Relaxed structures: GaAlSbBi

In strained GaAlSbBi, one Ga atom in 9 was replaced by Zn or Pb. All runs used one cell of 36 atoms, in which the atoms and the lattice normal to the strained plane relaxed.

GaAlSbBi (P3m1), under +0.75% of biaxial strain in the (0001) plane (on the ordered crystal's own axes), relaxed in PBE (VASP):
{"group": "P3m1", "cell": {"a": 4.494, "c": 7.337}, "sites": [["Al", "1a", 0, 0, 0.5055], ["Bi", "1b", "1/3", "2/3", 0.3747], ["Ga", "1b", "1/3", "2/3", 0.9942], ["Sb", "1a", 0, 0, 0.8754]]}

Zn substituting for Ga in GaAlSbBi (P3m1), under +0.75% of biaxial strain in the (0001) plane (on the ordered crystal's own axes), 1 in 9, relaxed in PBE (VASP):
{"group": "R3m", "cell": {"a": 13.482, "c": 22.0}, "sites": [["Al", "9b", 0.1092, 0.5546, 0.7194], ["Al", "9b", 0.1093, 0.2185, 0.7193], ["Al", "9b", 0.1108, 0.5554, 0.0537], ["Bi", "3a", 0, 0, 0.0963], ["Bi", "3a", 0, 0, 0.4305], ["Bi", "3a", 0, 0, 0.7679], ["Bi", "18c", 0.0006, 0.3324, 0.7643], ["Ga", "3a", 0, 0, 0.2234], ["Ga", "3a", 0, 0, 0.5575], ["Ga", "18c", 0.0004, 0.3353, 0.5581], ["Sb", "9b", 0.1102, 0.2203, 0.9302], ["Sb", "9b", 0.1103, 0.5552, 0.2628], ["Sb", "9b", 0.1111, 0.2222, 0.2635], ["Zn", "3a", 0, 0, 0.8937]]}

Pb substituting for Ga in GaAlSbBi (P3m1), under +0.75% of biaxial strain in the (0001) plane (on the ordered crystal's own axes), 1 in 9, relaxed in PBE (VASP):
{"group": "R3m", "cell": {"a": 13.482, "c": 22.158}, "sites": [["Al", "9b", 0.1055, 0.5527, 0.3862], ["Al", "9b", 0.109, 0.5545, 0.723], ["Al", "9b", 0.1107, 0.2214, 0.3866], ["Bi", "3a", 0, 0, 0.0962], ["Bi", "3a", 0, 0, 0.4309], ["Bi", "3a", 0, 0, 0.7512], ["Bi", "18c", 0.0004, 0.3348, 0.098], ["Ga", "3a", 0, 0, 0.2229], ["Ga", "3a", 0, 0, 0.5576], ["Ga", "18c", 0.0032, 0.3339, 0.224], ["Pb", "3a", 0, 0, 0.8888], ["Sb", "9b", 0.093, 0.5465, 0.6009], ["Sb", "9b", 0.1104, 0.5552, 0.2636], ["Sb", "9b", 0.1108, 0.2215, 0.2635]]}
